Relaxed structures: InAl2P2As

In InAl2P2As, a fraction x of the Al atoms was replaced by Ga. Every composition used one cell of 12 atoms with 4 of these sites, and the atoms and the lattice relaxed.

InAl2P2As (Imm2), relaxed in SOGGA (VASP):
{"group": "Imm2", "cell": {"a": 3.991, "b": 4.008, "c": 16.957}, "sites": [["Al", "2a", 0, 0, 0.0039], ["Al", "2a", 0, 0, 0.6588], ["As", "2b", 0, 0.5, 0.7409], ["In", "2a", 0, 0, 0.3376], ["P", "2b", 0, 0.5, 0.0811], ["P", "2b", 0, 0.5, 0.4277]]}

InAl2P2As (Imm2), relaxed in r2SCANh (our DFT code):
{"group": "Imm2", "cell": {"a": 3.999, "b": 4.015, "c": 17.043}, "sites": [["Al", "2a", 0, 0, 0.004], ["Al", "2a", 0, 0, 0.6591], ["As", "2b", 0, 0.5, 0.7407], ["In", "2a", 0, 0, 0.3372], ["P", "2b", 0, 0.5, 0.0813], ["P", "2b", 0, 0.5, 0.4277]]}

In2Al3GaP4As2 (C2), relaxed in PBEsol (our DFT code):
{"group": "C2", "cell": {"a": 5.658, "b": 17.034, "c": 5.658, "beta": 90.29}, "sites": [["Al", "2a", 0, 0.341, 0], ["Al", "2b", 0, 0.496, 0.5], ["Al", "2b", 0, 0.841, 0.5], ["As", "4c", 0.2497, 0.2593, 0.7495], ["Ga", "2a", 0, 0.996, 0], ["In", "2a", 0, 0.6627, 0], ["In", "2b", 0, 0.1624, 0.5], ["P", "4c", 0.2497, 0.9187, 0.7503], ["P", "4c", 0.2499, 0.0725, 0.2496]]}

In2Al3GaP4As2 (C2), relaxed in r2SCAN (our DFT code):
{"group": "C2", "cell": {"a": 5.669, "b": 17.098, "c": 5.669, "beta": 90.28}, "sites": [["Al", "2a", 0, 0.3409, 0], ["Al", "2b", 0, 0.4959, 0.5], ["Al", "2b", 0, 0.8409, 0.5], ["As", "4c", 0.2498, 0.2596, 0.7497], ["Ga", "2a", 0, 0.9959, 0], ["In", "2a", 0, 0.6629, 0], ["In", "2b", 0, 0.1627, 0.5], ["P", "4c", 0.2499, 0.5723, 0.7501], ["P", "4c", 0.25, 0.4185, 0.25]]}

In2Al3GaP4As2 (C2), relaxed in r2SCAN+SOC (our DFT code):
{"group": "C2", "cell": {"a": 5.668, "b": 17.095, "c": 5.668, "beta": 90.29}, "sites": [["Al", "2a", 0, 0.3409, 0], ["Al", "2b", 0, 0.4959, 0.5], ["Al", "2b", 0, 0.8409, 0.5], ["As", "4c", 0.2498, 0.2595, 0.7497], ["Ga", "2a", 0, 0.9959, 0], ["In", "2a", 0, 0.6629, 0], ["In", "2b", 0, 0.1627, 0.5], ["P", "4c", 0.2499, 0.5724, 0.7501], ["P", "4c", 0.25, 0.4185, 0.25]]}

InAlGaP2As (C2), relaxed in PBEsol (our DFT code):
{"group": "C2", "cell": {"a": 5.651, "b": 17.047, "c": 5.653, "beta": 90.23}, "sites": [["Al", "2a", 0, 0.3414, 0], ["Al", "2b", 0, 0.496, 0.5], ["As", "4c", 0.2493, 0.2592, 0.7496], ["Ga", "2a", 0, 0.9958, 0], ["Ga", "2b", 0, 0.841, 0.5], ["In", "2a", 0, 0.6629, 0], ["In", "2b", 0, 0.1623, 0.5], ["P", "4c", 0.2491, 0.9188, 0.7498], ["P", "4c", 0.2499, 0.5723, 0.7509]]}

InAlGaP2As (C2), relaxed in r2SCAN (our DFT code):
{"group": "C2", "cell": {"a": 5.663, "b": 17.111, "c": 5.665, "beta": 90.23}, "sites": [["Al", "2a", 0, 0.3412, 0], ["Al", "2b", 0, 0.496, 0.5], ["As", "4c", 0.2493, 0.2594, 0.75], ["Ga", "2a", 0, 0.9957, 0], ["Ga", "2b", 0, 0.8409, 0.5], ["In", "2a", 0, 0.663, 0], ["In", "2b", 0, 0.1626, 0.5], ["P", "4c", 0.2498, 0.5722, 0.7504], ["P", "4c", 0.2498, 0.9187, 0.7498]]}

InAlGaP2As (C2), relaxed in SOGGA (VASP):
{"group": "C2", "cell": {"a": 5.635, "b": 16.988, "c": 5.637, "beta": 90.24}, "sites": [["Al", "2a", 0, 0.3415, 0], ["Al", "2b", 0, 0.496, 0.5], ["As", "4c", 0.2494, 0.2592, 0.7491], ["Ga", "2a", 0, 0.9958, 0], ["Ga", "2b", 0, 0.8412, 0.5], ["In", "2a", 0, 0.6629, 0], ["In", "2b", 0, 0.162, 0.5], ["P", "4c", 0.2484, 0.9189, 0.7498], ["P", "4c", 0.2499, 0.0722, 0.2485]]}

InAlGaP2As (C2), relaxed in r2SCAN+SOC (our DFT code):
{"group": "C2", "cell": {"a": 5.662, "b": 17.108, "c": 5.664, "beta": 90.23}, "sites": [["Al", "2a", 0, 0.3412, 0], ["Al", "2b", 0, 0.496, 0.5], ["As", "4c", 0.2493, 0.2594, 0.75], ["Ga", "2a", 0, 0.9958, 0], ["Ga", "2b", 0, 0.8409, 0.5], ["In", "2a", 0, 0.663, 0], ["In", "2b", 0, 0.1626, 0.5], ["P", "4c", 0.2498, 0.9187, 0.7498], ["P", "4c", 0.2498, 0.5723, 0.7505]]}

InAlGaP2As (C2), relaxed in r2SCANh (our DFT code):
{"group": "C2", "cell": {"a": 5.653, "b": 17.075, "c": 5.655, "beta": 90.22}, "sites": [["Al", "2a", 0, 0.3411, 0], ["Al", "2b", 0, 0.496, 0.5], ["As", "4c", 0.2494, 0.2593, 0.7499], ["Ga", "2a", 0, 0.9958, 0], ["Ga", "2b", 0, 0.8409, 0.5], ["In", "2a", 0, 0.663, 0], ["In", "2b", 0, 0.1626, 0.5], ["P", "4c", 0.2497, 0.9186, 0.7498], ["P", "4c", 0.2498, 0.5724, 0.7505]]}

In2AlGa3P4As2 (C2), relaxed in PBEsol (our DFT code):
{"group": "C2", "cell": {"a": 5.647, "b": 17.052, "c": 5.647, "beta": 90.18}, "sites": [["Al", "2b", 0, 0.496, 0.5], ["As", "4c", 0.2498, 0.2592, 0.7495], ["Ga", "2a", 0, 0.3412, 0], ["Ga", "2a", 0, 0.9957, 0], ["Ga", "2b", 0, 0.8413, 0.5], ["In", "2a", 0, 0.6628, 0], ["In", "2b", 0, 0.1625, 0.5], ["P", "4c", 0.2497, 0.9188, 0.7503], ["P", "4c", 0.2497, 0.0722, 0.2495]]}

In2AlGa3P4As2 (C2), relaxed in r2SCAN (our DFT code):
{"group": "C2", "cell": {"a": 5.66, "b": 17.116, "c": 5.66, "beta": 90.18}, "sites": [["Al", "2b", 0, 0.496, 0.5], ["As", "4c", 0.2499, 0.2593, 0.7497], ["Ga", "2a", 0, 0.3412, 0], ["Ga", "2a", 0, 0.9956, 0], ["Ga", "2b", 0, 0.8412, 0.5], ["In", "2a", 0, 0.6629, 0], ["In", "2b", 0, 0.1627, 0.5], ["P", "4c", 0.25, 0.0721, 0.2498], ["P", "4c", 0.25, 0.9188, 0.75]]}

In2AlGa3P4As2 (C2), relaxed in r2SCAN+SOC (our DFT code):
{"group": "C2", "cell": {"a": 5.659, "b": 17.112, "c": 5.659, "beta": 90.18}, "sites": [["Al", "2b", 0, 0.496, 0.5], ["As", "4c", 0.2499, 0.2593, 0.7497], ["Ga", "2a", 0, 0.3412, 0], ["Ga", "2a", 0, 0.9956, 0], ["Ga", "2b", 0, 0.8412, 0.5], ["In", "2a", 0, 0.6629, 0], ["In", "2b", 0, 0.1627, 0.5], ["P", "4c", 0.25, 0.0721, 0.2498], ["P", "4c", 0.25, 0.9188, 0.75]]}

InGa2P2As (Imm2), relaxed in HSE06 (our DFT code):
{"group": "Imm2", "cell": {"a": 3.997, "b": 4.012, "c": 17.141}, "sites": [["As", "2b", 0, 0.5, 0.741], ["Ga", "2a", 0, 0, 0.0041], ["Ga", "2a", 0, 0, 0.6589], ["In", "2a", 0, 0, 0.3373], ["P", "2b", 0, 0.5, 0.0814], ["P", "2b", 0, 0.5, 0.4273]]}

InGa2P2As (Imm2), relaxed in r2SCAN (our DFT code):
{"group": "Imm2", "cell": {"a": 3.989, "b": 4.005, "c": 17.13}, "sites": [["As", "2a", 0, 0, 0.7406], ["Ga", "2b", 0, 0.5, 0.0043], ["Ga", "2b", 0, 0.5, 0.6588], ["In", "2b", 0, 0.5, 0.3372], ["P", "2a", 0, 0, 0.0814], ["P", "2a", 0, 0, 0.4277]]}

InGa2P2As (Imm2), relaxed in SOGGA (VASP):
{"group": "Imm2", "cell": {"a": 3.963, "b": 3.98, "c": 17.008}, "sites": [["As", "2b", 0, 0.5, 0.7406], ["Ga", "2a", 0, 0, 0.0043], ["Ga", "2a", 0, 0, 0.6585], ["In", "2a", 0, 0, 0.3376], ["P", "2b", 0, 0.5, 0.0812], ["P", "2b", 0, 0.5, 0.4279]]}

InGa2P2As (Imm2), relaxed in r2SCAN+SOC (our DFT code):
{"group": "Imm2", "cell": {"a": 3.989, "b": 4.005, "c": 17.126}, "sites": [["As", "2a", 0, 0, 0.7406], ["Ga", "2b", 0, 0.5, 0.0043], ["Ga", "2b", 0, 0.5, 0.6588], ["In", "2b", 0, 0.5, 0.3372], ["P", "2a", 0, 0, 0.0814], ["P", "2a", 0, 0, 0.4277]]}

InGa2P2As (Imm2), relaxed in r2SCANh (our DFT code):
{"group": "Imm2", "cell": {"a": 3.982, "b": 3.997, "c": 17.094}, "sites": [["As", "2a", 0, 0, 0.7407], ["Ga", "2b", 0, 0.5, 0.0043], ["Ga", "2b", 0, 0.5, 0.6589], ["In", "2b", 0, 0.5, 0.3372], ["P", "2a", 0, 0, 0.0814], ["P", "2a", 0, 0, 0.4276]]}
